Relaxed structures: Ba4SbS2

Films of Ba4SbS2 were cut with (010) or (110) faces. Each has the bulk's composition, and bare surfaces. Indices refer to the conventional cell of the ordered crystal (Cmcm). The in-plane lattice was held at the bulk's, and all atoms relaxed.

Ba4SbS2 (Cmcm), relaxed in PBEsol:
{"group": "Cmcm", "cell": {"a": 4.649, "b": 14.65, "c": 15.097}, "sites": [["Ba", "4a", 0, 0, 0], ["Ba", "4c", 0, 0.445, 0.75], ["Ba", "8f", 0, 0.2704, 0.1179], ["S", "8f", 0, 0.366, 0.5595], ["Sb", "4c", 0, 0.1126, 0.75]]}

The (010) surface of Ba4SbS2 (Cmcm), 14.6 Å film, relaxed in r2SCAN:
28
Lattice="15.3138 0 0 0 4.7291 0 0 0 27.0504" pbc="T T F"
Ba 9.388 0 6.467
Ba 13.583 0 6.467
Sb 11.485 2.365 7.946
S 0.784 0 8.004
S 6.873 0 8.004
Ba 3.828 0 8.719
Ba 0.087 2.365 9.87
Ba 7.57 2.365 9.87
Ba 11.485 0 10.578
Sb 3.828 2.365 11.212
S 8.627 0 11.907
S 14.344 0 11.907
Ba 1.858 0 13.143
Ba 5.799 0 13.143
Ba 9.515 2.365 13.907
Ba 13.456 2.365 13.907
S 0.97 2.365 15.143
S 6.687 2.365 15.143
Sb 11.485 0 15.838
Ba 3.828 2.365 16.472
Ba 7.744 0 17.181
Ba 15.227 0 17.181
Ba 11.485 2.365 18.331
S 8.441 2.365 19.047
S 14.53 2.365 19.047
Sb 3.828 0 19.104
Ba 1.731 2.365 20.583
Ba 5.926 2.365 20.583

The (010) surface of Ba4SbS2 (Cmcm), 14.6 Å film, relaxed in PBEsol:
28
Lattice="15.0972 0 0 0 4.6488 0 0 0 27.0504" pbc="T T F"
Ba 9.251 0 6.615
Ba 13.395 0 6.615
S 0.782 0 8.092
S 6.767 0 8.092
Sb 11.323 2.325 8.067
Ba 3.774 0 8.802
Ba 0.103 2.324 9.951
Ba 7.445 2.324 9.951
Ba 11.323 0 10.634
Sb 3.774 2.324 11.263
S 8.52 0 11.938
S 14.126 0 11.938
Ba 1.823 0 13.148
Ba 5.725 0 13.148
Ba 9.372 2.324 13.903
Ba 13.274 2.324 13.903
S 0.971 2.324 15.112
S 6.577 2.324 15.112
Sb 11.323 0 15.787
Ba 3.774 2.324 16.417
Ba 7.652 0 17.1
Ba 14.994 0 17.1
Ba 11.323 2.324 18.248
Sb 3.774 0 18.984
S 8.33 2.324 18.958
S 14.315 2.324 18.958
Ba 1.702 2.324 20.435
Ba 5.846 2.324 20.435

The (110) surface of Ba4SbS2 (Cmcm), 8.9 Å film, relaxed in r2SCAN:
28
Lattice="15.3138 0 0 0 7.8556 0 0 0 21.375" pbc="T T F"
Ba 11.485 0 6.227
Ba 1.524 5.557 7.107
Ba 6.133 5.557 7.107
S 8.857 6.806 7.144
S 14.113 6.806 7.144
Sb 11.485 2.569 8.453
Ba 8.114 1.5 8.596
Ba 14.857 1.5 8.596
Sb 3.828 7.374 8.709
Ba 3.828 2.854 9.641
Ba 9.556 5.397 9.791
Ba 13.415 5.397 9.791
S 0.873 4.099 9.907
S 6.784 4.099 9.907
S 8.53 0.214 11.468
S 14.441 0.214 11.468
Ba 1.899 6.772 11.584
Ba 5.758 6.772 11.584
Ba 11.485 1.459 11.734
Sb 11.485 4.794 12.666
Ba 0.457 2.813 12.779
Ba 7.2 2.813 12.779
Sb 3.828 1.744 12.922
S 1.2 5.362 14.231
S 6.456 5.362 14.231
Ba 9.18 6.612 14.268
Ba 13.79 6.612 14.268
Ba 3.828 4.313 15.148

The (110) surface of Ba4SbS2 (Cmcm), 8.9 Å film, relaxed in PBEsol:
28
Lattice="15.0972 0 0 0 7.6849 0 0 0 21.375" pbc="T T F"
Ba 11.323 7.609 6.339
Ba 1.495 5.397 7.187
Ba 6.053 5.397 7.187
S 8.703 6.621 7.191
S 13.943 6.621 7.191
Sb 11.323 2.506 8.483
Ba 7.978 1.436 8.658
Ba 14.668 1.436 8.658
Sb 3.774 7.276 8.654
Ba 3.774 2.826 9.706
Ba 9.435 5.269 9.833
Ba 13.21 5.269 9.833
S 0.878 4.025 9.893
S 6.67 4.025 9.893
S 8.427 0.194 11.482
S 14.219 0.194 11.482
Ba 1.887 6.635 11.542
Ba 5.662 6.635 11.542
Ba 11.323 1.393 11.669
Ba 0.429 2.784 12.717
Ba 7.12 2.784 12.717
Sb 11.323 4.628 12.721
Sb 3.774 1.713 12.892
S 1.155 5.283 14.184
S 6.394 5.283 14.184
Ba 9.044 6.507 14.188
Ba 13.602 6.507 14.188
Ba 3.774 4.296 15.036
